Crystal record: Rb2SrCdAs2 (P-4m2)

The starting structure is a calculated one from the Open Quantum Materials Database.

How was it computed?
Structure relaxed by HSE06 in our DFT code. Relaxed separately: r2SCAN (our DFT code), r2SCAN+D4+SOC (our DFT code) and the machine-learned potential PET-OMAD-S.

Computing times, on virtual CPUs of a shared AMD EPYC server
Method | k-points | One run
HSE06 (our DFT code) | 5×5×3 | 77 s on 2 CPUs
HSE06 (VASP) | 3×3×2 | not given
r2SCAN (our DFT code) | 5×5×3 | 40 s on 1 CPU
r2SCAN+D4+SOC (our DFT code) | 5×5×3 | 66 s on 1 CPU
HSEsol (VASP) | 3×3×2 | not given
PET-OMAD-S | n/a | under 1 s on 1 CPU
One run is the wall time to compute the 6-atom cell from scratch, at fixed geometry with those k-points, plus any analysis of its bands, orbitals and charges, which differs between methods. Semilocal runs correct the energies, forces and stresses of HSE06 (VASP) for a coarse k-mesh, and a single run's time leaves them out.

What does the calculation predict?
Property | HSE06 | r2SCAN | r2SCAN+D4+SOC | PET-OMAD-S
Band gap (eV) | 1.08 | 0.86 | 0.81 | n/a
Formation energy (eV/atom) | −0.698 | −0.781 | −0.755 | −0.612
Volume per atom (Å³) | 33.90 | 33.66 | 33.25 | 32.40
Bulk modulus (GPa) | n/a | n/a | n/a | 23
Harmonic-mean electron mass (m_e) | n/a | 0.136 | 0.137 | n/a
Harmonic-mean hole mass (m_e) | n/a | 0.97 | 0.89 | n/a

In HSE06 the gap is indirect; the valence edge is mainly As p; the conduction edge is mainly As s and Cd s. All-electron LDA in the program FLEUR disagrees on the band gap, giving 0.31 eV. WC in the program GPAW disagrees on the band gap, giving 0.41 eV.

What is known of its stability?
At 0 K, PET-OMAD-S finds no imaginary vibration in a supercell of 48 atoms.

Where are the atoms?
The crystal is tetragonal (P-4m2). Its primitive cell in extended XYZ format, in Å:
6
Lattice="4.9708 0 0 0 4.9708 0 0 0 8.2321" pbc="T T T"
As 0 2.485 6.582
As 2.485 0 1.65
Rb 0 2.485 2.973
Rb 2.485 0 5.259
Sr 0 0 0
Cd 2.485 2.485 0